Crystal record: Hf4CoAl (I422)

This crystal was built from Hf4NiAl (I422) by replacing Ni by Co.

PBEsol: plane-wave DFT (our DFT code), gave the structure
HSE06: hybrid DFT (our DFT code), relaxed for itself
PET-OMat-S: machine-learned potential, relaxed for itself
r2SCAN: meta-GGA DFT (our DFT code), relaxed for itself

Computing times, on virtual CPUs of a shared AMD EPYC server
Method | k-points | One run
PBEsol (our DFT code) | 10×10×10 | 60 s on 1 CPU
r2SCAN (our DFT code) | 10×10×10 | 67 s on 1 CPU
mBEEF (VASP) | 10×10×10 | not given
HSE06 (our DFT code) | 8×8×8 | 84 s on 8 CPUs
PET-OMat-S | n/a | under 1 s on 1 CPU
PBEsol+DMFT (w2dynamics) | 10×10×10 | not given
One run is the wall time to compute the 6-atom cell from scratch, at fixed geometry with those k-points, plus any analysis of its bands, orbitals and charges, which differs between methods. DMFT's k-points and times are for primitive cells, which can have fewer atoms, and one run covers its bands and all the iterations of its loop.

The properties listed below are for a state with no moment on Co. HSE06 tends to make a metal's bands too wide and its moments too large, so a GGA is often nearer to measurement. The density of states is a broadened average over interpolated bands, and can be 20% or more from the value at the Fermi level itself.

{"space_group": "I422 (No. 97)", "abc_angstrom": [6.566, 6.566, 5.101], "angles": [90, 90, 90], "sites": [["Al", "2b", 0, 0, 0.5], ["Co", "2a", 0, 0, 0], ["Hf", "8j", 0.3409, 0.1591, 0.25]]}

Property | PBEsol | HSE06 | PET-OMat-S | r2SCAN
Formation energy (eV/atom) | −0.217 | −0.067 | −0.194 | −0.178
Volume per atom (Å³) | 18.32 | 18.98 | 19.00 | 18.80
Bulk modulus (GPa) | 130 | n/a | n/a | 128
Density of states at E_F (states/eV per atom) | 1.00 | 0.63 | n/a | 0.90
Shear modulus (GPa) | 31 | n/a | n/a | 36
Debye temperature from elasticity (K) | 206 | n/a | n/a | 220
Highest phonon at Γ (cm⁻¹) | 347 | 342 | 341 | 348

It has no band gap in PBEsol, and the states at the Fermi level are mainly Hf d. It has none in HSE06 either. Dynamical mean-field theory (PBEsol+DMFT in w2dynamics; U = 7.3 eV and J = 0.88 eV on Co d) describes the paramagnet at 600 K. Such results depend on U and J. The paramagnet is a Fermi liquid. It has a mass enhancement of 1.1 and no large unscreened d moment.

At 0 K, PBEsol finds it unstable, with imaginary vibration at the zone centre (down to 48i cm⁻¹).